Computed properties of Sn5BiSe6 (C2/m)

The starting structure is a calculated one from the Alexandria database (agm006135403).

The geometry is from r2SCAN (our DFT code, 500 eV cutoff) under symmetry constraints. Single-point runs followed with r2SCAN+SOC (our DFT code). Values from PBEsol (our DFT code) and the machine-learned potential PET-OMat-S follow a separate relaxation.

Computing times, on virtual CPUs of a shared AMD EPYC server
Method | k-points | One run
r2SCAN (our DFT code) | 5×5×4 | 1.9 min on 1 CPU
r2SCAN (VASP) | 5×5×4 | not given
PBEsol (our DFT code) | 5×5×4 | 79 s on 1 CPU
r2SCAN+SOC (our DFT code) | 5×5×4 | 68 s on 4 CPUs
HLE17 (VASP) | 5×5×4 | not given
HSE06 (our DFT code) | 5×5×4 | 70 s on 8 CPUs
HSE12 (our DFT code) | 5×5×4 | 83 s on 8 CPUs
PET-OMat-S | n/a | under 1 s on 1 CPU
One run is the wall time to compute the 12-atom cell from scratch, at fixed geometry with those k-points, plus any analysis of its bands, orbitals and charges, which differs between methods.

The density of states is a broadened average over interpolated bands, and can be 20% or more from the value at the Fermi level itself.

Monoclinic, C2/m (No. 12), with a = 7.207 Å, b = 12.697 Å, c = 7.644 Å, β = 109.3°
Se 4i (0.245, 0, 0.744), 8j (0.247, 0.1657, 0.247)
Sn 2d (0, 1/2, 1/2), 4g (0, 0.3325, 0), 4h (0, 0.1646, 1/2)
Bi 2a (0, 0, 0)

Property | r2SCAN | PBEsol | r2SCAN+SOC | PET-OMat-S
Formation energy (eV/atom) | −0.349 | −0.395 | n/a | −0.392
Volume per atom (Å³) | 27.51 | 26.51 | n/a | 28.12
Bulk modulus (GPa) | n/a | 54 | n/a | 46
Density of states within 0.4 eV of E_F (states/eV per atom) | 0.29 | 0.29 | 0.24 | n/a
Shear modulus (GPa) | n/a | 16 | n/a | 15
Debye temperature from elasticity (K) | n/a | 176 | n/a | 168
Highest phonon at Γ (cm⁻¹) | n/a | 132 | n/a | 130

It has no band gap in r2SCAN, and the states at the Fermi level are mainly Sn p and Bi p. It has none in HSE06 or HSE12 either.

At 0 K, PBEsol finds no imaginary vibration at the zone centre, though PET-OMat-S finds a vibration that is very soft or unstable.